Relaxed structures: Ca2Nb2O7

In Ca2Nb2O7, one Nb atom in 8 was replaced by Sc, Sb or Pt. All runs used one cell of 44 atoms, in which the atoms and the lattice relaxed.

Sc substituting for Nb in Ca2Nb2O7 (Fd-3m), 1 in 8, spin-polarized, relaxed in r2SCAN:
{"group": "P2/m", "cell": {"a": 7.357, "b": 7.401, "c": 10.437, "beta": 90.29}, "sites": [["Ca", "1a", 0, 0, 0], ["Ca", "1d", 0.5, 0, 0], ["Ca", "1f", 0, 0.5, 0.5], ["Ca", "1h", 0.5, 0.5, 0.5], ["Ca", "4o", 0.2412, 0.2452, 0.7453], ["Nb", "1b", 0, 0.5, 0], ["Nb", "1c", 0, 0, 0.5], ["Nb", "1e", 0.5, 0.5, 0], ["Nb", "4o", 0.2577, 0.2489, 0.2539], ["O", "2m", 0.2406, 0, 0.5779], ["O", "2m", 0.2436, 0, 0.8775], ["O", "2m", 0.2513, 0, 0.1811], ["O", "2n", 0.2411, 0.5, 0.6216], ["O", "2n", 0.2442, 0.5, 0.3181], ["O", "2n", 0.2504, 0.5, 0.928], ["O", "4o", 0.0571, 0.3061, 0.1243], ["O", "4o", 0.0595, 0.196, 0.3755], ["O", "4o", 0.4434, 0.3046, 0.1219], ["O", "4o", 0.453, 0.2097, 0.3699], ["Sc", "1g", 0.5, 0, 0.5]]}

Sc substituting for Nb in Ca2Nb2O7 (Fd-3m), 1 in 8, spin-polarized, relaxed in PBEsol:
{"group": "P2/m", "cell": {"a": 7.341, "b": 7.367, "c": 10.402, "beta": 90.38}, "sites": [["Ca", "1a", 0, 0, 0], ["Ca", "1d", 0.5, 0, 0], ["Ca", "1f", 0, 0.5, 0.5], ["Ca", "1h", 0.5, 0.5, 0.5], ["Ca", "4o", 0.2482, 0.2456, 0.7452], ["Nb", "1b", 0, 0.5, 0], ["Nb", "1c", 0, 0, 0.5], ["Nb", "1e", 0.5, 0.5, 0], ["Nb", "4o", 0.2565, 0.2487, 0.2536], ["O", "2m", 0.2413, 0, 0.5781], ["O", "2m", 0.2491, 0, 0.1801], ["O", "2m", 0.2505, 0, 0.8756], ["O", "2n", 0.2429, 0.5, 0.3176], ["O", "2n", 0.2464, 0.5, 0.624], ["O", "2n", 0.2503, 0.5, 0.9288], ["O", "4o", 0.057, 0.3056, 0.1242], ["O", "4o", 0.059, 0.1961, 0.3757], ["O", "4o", 0.4428, 0.3047, 0.1223], ["O", "4o", 0.4523, 0.2091, 0.3705], ["Sc", "1g", 0.5, 0, 0.5]]}

Sc substituting for Nb in Ca2Nb2O7 (Fd-3m), 1 in 8, spin-polarized, relaxed in r2SCAN+D3(BJ):
{"group": "P2/m", "cell": {"a": 7.333, "b": 7.38, "c": 10.404, "beta": 90.33}, "sites": [["Ca", "1a", 0, 0, 0], ["Ca", "1d", 0.5, 0, 0], ["Ca", "1f", 0, 0.5, 0.5], ["Ca", "1h", 0.5, 0.5, 0.5], ["Ca", "4o", 0.2421, 0.2455, 0.7455], ["Nb", "1b", 0, 0.5, 0], ["Nb", "1c", 0, 0, 0.5], ["Nb", "1e", 0.5, 0.5, 0], ["Nb", "4o", 0.2578, 0.2488, 0.254], ["O", "2m", 0.2408, 0, 0.5784], ["O", "2m", 0.2431, 0, 0.8777], ["O", "2m", 0.2514, 0, 0.1806], ["O", "2n", 0.241, 0.5, 0.6215], ["O", "2n", 0.2442, 0.5, 0.3187], ["O", "2n", 0.2504, 0.5, 0.9273], ["O", "4o", 0.0571, 0.3056, 0.1242], ["O", "4o", 0.0592, 0.1965, 0.3756], ["O", "4o", 0.4443, 0.304, 0.122], ["O", "4o", 0.4541, 0.2102, 0.37], ["Sc", "1g", 0.5, 0, 0.5]]}

Sb substituting for Nb in Ca2Nb2O7 (Fd-3m), 1 in 8, relaxed in r2SCAN:
{"group": "P2/m", "cell": {"a": 7.365, "b": 7.38, "c": 10.426, "beta": 90.16}, "sites": [["Ca", "1a", 0, 0, 0], ["Ca", "1d", 0.5, 0, 0], ["Ca", "1f", 0, 0.5, 0.5], ["Ca", "1h", 0.5, 0.5, 0.5], ["Ca", "4o", 0.2497, 0.2499, 0.75], ["Nb", "1b", 0, 0.5, 0], ["Nb", "1c", 0, 0, 0.5], ["Nb", "1e", 0.5, 0.5, 0], ["Nb", "4o", 0.2508, 0.2497, 0.2506], ["O", "2m", 0.2495, 0, 0.8755], ["O", "2m", 0.2498, 0, 0.1831], ["O", "2m", 0.2509, 0, 0.5691], ["O", "2n", 0.2492, 0.5, 0.6254], ["O", "2n", 0.2498, 0.5, 0.9323], ["O", "2n", 0.2512, 0.5, 0.3179], ["O", "4o", 0.0574, 0.1917, 0.3747], ["O", "4o", 0.0584, 0.3076, 0.1252], ["O", "4o", 0.4428, 0.3075, 0.1253], ["O", "4o", 0.4456, 0.1937, 0.3757], ["Sb", "1g", 0.5, 0, 0.5]]}

Sb substituting for Nb in Ca2Nb2O7 (Fd-3m), 1 in 8, relaxed in PBEsol:
{"group": "P2/m", "cell": {"a": 7.346, "b": 7.359, "c": 10.398, "beta": 90.13}, "sites": [["Ca", "1a", 0, 0, 0], ["Ca", "1d", 0.5, 0, 0], ["Ca", "1f", 0, 0.5, 0.5], ["Ca", "1h", 0.5, 0.5, 0.5], ["Ca", "4o", 0.2498, 0.2501, 0.7501], ["Nb", "1b", 0, 0.5, 0], ["Nb", "1c", 0, 0, 0.5], ["Nb", "1e", 0.5, 0.5, 0], ["Nb", "4o", 0.2507, 0.2498, 0.2504], ["O", "2m", 0.2495, 0, 0.8757], ["O", "2m", 0.2497, 0, 0.1829], ["O", "2m", 0.2501, 0, 0.5705], ["O", "2n", 0.2489, 0.5, 0.6254], ["O", "2n", 0.2498, 0.5, 0.9321], ["O", "2n", 0.2506, 0.5, 0.3179], ["O", "4o", 0.0577, 0.1918, 0.3748], ["O", "4o", 0.058, 0.3073, 0.1251], ["O", "4o", 0.443, 0.3073, 0.1252], ["O", "4o", 0.4466, 0.1955, 0.3752], ["Sb", "1g", 0.5, 0, 0.5]]}

Sb substituting for Nb in Ca2Nb2O7 (Fd-3m), 1 in 8, relaxed in r2SCAN+D3(BJ):
{"group": "P2/m", "cell": {"a": 7.343, "b": 7.357, "c": 10.395, "beta": 90.15}, "sites": [["Ca", "1a", 0, 0, 0], ["Ca", "1d", 0.5, 0, 0], ["Ca", "1f", 0, 0.5, 0.5], ["Ca", "1h", 0.5, 0.5, 0.5], ["Ca", "4o", 0.2497, 0.25, 0.75], ["Nb", "1b", 0, 0.5, 0], ["Nb", "1c", 0, 0, 0.5], ["Nb", "1e", 0.5, 0.5, 0], ["Nb", "4o", 0.2508, 0.2497, 0.2506], ["O", "2m", 0.2495, 0, 0.8755], ["O", "2m", 0.2498, 0, 0.1825], ["O", "2m", 0.251, 0, 0.5695], ["O", "2n", 0.2493, 0.5, 0.6254], ["O", "2n", 0.2498, 0.5, 0.9317], ["O", "2n", 0.2512, 0.5, 0.3185], ["O", "4o", 0.0568, 0.1923, 0.3747], ["O", "4o", 0.0578, 0.307, 0.1251], ["O", "4o", 0.4434, 0.307, 0.1253], ["O", "4o", 0.4461, 0.1941, 0.3757], ["Sb", "1g", 0.5, 0, 0.5]]}

Pt substituting for Nb in Ca2Nb2O7 (Fd-3m), 1 in 8, spin-polarized, relaxed in r2SCAN:
{"group": "P2/m", "cell": {"a": 7.344, "b": 7.378, "c": 10.408, "beta": 90.43}, "sites": [["Ca", "1a", 0, 0, 0], ["Ca", "1d", 0.5, 0, 0], ["Ca", "1f", 0, 0.5, 0.5], ["Ca", "1h", 0.5, 0.5, 0.5], ["Ca", "4o", 0.2487, 0.2475, 0.748], ["Nb", "1b", 0, 0.5, 0], ["Nb", "1c", 0, 0, 0.5], ["Nb", "1e", 0.5, 0.5, 0], ["Nb", "4o", 0.2542, 0.2487, 0.2523], ["O", "2m", 0.2497, 0, 0.181], ["O", "2m", 0.2497, 0, 0.5717], ["O", "2m", 0.2499, 0, 0.8751], ["O", "2n", 0.2494, 0.5, 0.6252], ["O", "2n", 0.25, 0.5, 0.931], ["O", "2n", 0.2518, 0.5, 0.3187], ["O", "4o", 0.0557, 0.1933, 0.3742], ["O", "4o", 0.058, 0.3067, 0.1251], ["O", "4o", 0.4443, 0.3067, 0.1252], ["O", "4o", 0.4471, 0.1964, 0.3757], ["Pt", "1g", 0.5, 0, 0.5]]}

Pt substituting for Nb in Ca2Nb2O7 (Fd-3m), 1 in 8, spin-polarized, relaxed in PBEsol:
{"group": "P2/m", "cell": {"a": 7.318, "b": 7.354, "c": 10.374, "beta": 90.44}, "sites": [["Ca", "1a", 0, 0, 0], ["Ca", "1d", 0.5, 0, 0], ["Ca", "1f", 0, 0.5, 0.5], ["Ca", "1h", 0.5, 0.5, 0.5], ["Ca", "4o", 0.2483, 0.2477, 0.7483], ["Nb", "1b", 0, 0.5, 0], ["Nb", "1c", 0, 0, 0.5], ["Nb", "1e", 0.5, 0.5, 0], ["Nb", "4o", 0.2541, 0.2487, 0.2522], ["O", "2m", 0.2493, 0, 0.1805], ["O", "2m", 0.2498, 0, 0.8751], ["O", "2m", 0.2503, 0, 0.5717], ["O", "2n", 0.2494, 0.5, 0.6253], ["O", "2n", 0.2499, 0.5, 0.9308], ["O", "2n", 0.2521, 0.5, 0.3188], ["O", "4o", 0.0551, 0.1933, 0.374], ["O", "4o", 0.0578, 0.3065, 0.1252], ["O", "4o", 0.4446, 0.3065, 0.1253], ["O", "4o", 0.447, 0.1959, 0.376], ["Pt", "1g", 0.5, 0, 0.5]]}

Pt substituting for Nb in Ca2Nb2O7 (Fd-3m), 1 in 8, spin-polarized, relaxed in r2SCAN+D3(BJ):
{"group": "P2/m", "cell": {"a": 7.32, "b": 7.356, "c": 10.376, "beta": 90.44}, "sites": [["Ca", "1a", 0, 0, 0], ["Ca", "1d", 0.5, 0, 0], ["Ca", "1f", 0, 0.5, 0.5], ["Ca", "1h", 0.5, 0.5, 0.5], ["Ca", "4o", 0.2483, 0.2476, 0.7482], ["Nb", "1b", 0, 0.5, 0], ["Nb", "1c", 0, 0, 0.5], ["Nb", "1e", 0.5, 0.5, 0], ["Nb", "4o", 0.2543, 0.2487, 0.2524], ["O", "2m", 0.2497, 0, 0.1805], ["O", "2m", 0.2498, 0, 0.5722], ["O", "2m", 0.2498, 0, 0.8751], ["O", "2n", 0.2494, 0.5, 0.6253], ["O", "2n", 0.25, 0.5, 0.9304], ["O", "2n", 0.2518, 0.5, 0.3192], ["O", "4o", 0.0552, 0.1938, 0.3742], ["O", "4o", 0.0575, 0.3062, 0.1251], ["O", "4o", 0.4448, 0.3062, 0.1252], ["O", "4o", 0.4478, 0.1969, 0.3757], ["Pt", "1g", 0.5, 0, 0.5]]}
